Crystal record: Mn2Pd3Ni5 (P4/mmm)

This crystal was derived from Mn2Pt3Ni5 (P4/mmm; itself made from NiPt by substitution) by replacing Pt by Pd.

VASP relaxed the cell in PBEsol, with PBE PAW potentials (Mn_pv, Ni, Pd), a 500 eV cutoff, Gaussian smearing of 0.1 eV. That geometry also served for r2SCAN (VASP). A copy was also relaxed with the machine-learned potential MACE-MPA-0.

Computing times, on virtual CPUs of a shared Intel Xeon server
Method | k-points | One run
PBEsol (VASP) | 13×13×2 | 3.3 min on 8 CPUs
r2SCAN (VASP) | 13×13×2 | 8.5 min on 12 CPUs
MACE-MPA-0 | n/a | under 1 s on 1 CPU
One run is the wall time to compute the 10-atom cell from scratch, at fixed geometry with those k-points, plus any analysis of its bands, orbitals and charges, which differs between methods.

The formation energy's elemental references include antiferromagnetic fcc Mn. The density of states is a broadened average over interpolated bands, and can be 20% or more from the value at the Fermi level itself. The spins were started parallel, and another order may lie lower.

The crystal is tetragonal (P4/mmm). Its primitive cell in POSCAR format:
Mn2Pd3Ni5
1.0
2.6893 0 0
0 2.6893 0
0 0 16.8724
Mn Ni Pd
2 5 3
Direct
0 0 0.8021
0 0 0.1979
0.5 0.5 0.8941
0.5 0.5 0.1059
0.5 0.5 0.2904
0.5 0.5 0.5
0.5 0.5 0.7096
0 0 0
0 0 0.397
0 0 0.603

At 0 K, MACE-MPA-0 finds no imaginary vibration at the zone centre. In PBEsol it is unstable against its elements.

Property | PBEsol | MACE-MPA-0 | r2SCAN
Formation energy (eV/atom) | 0.032 | −0.010 | n/a
Spin moment per atom (μB) | 1.03 | n/a | 1.21
Volume per atom (Å³) | 12.20 | 12.90 | n/a
Bulk modulus (GPa) | n/a | 148 | n/a
Density of states at E_F (states/eV per atom) | 1.36 | n/a | 0.78

It has no band gap in PBEsol, and the states at the Fermi level are mainly Ni d and Pd d.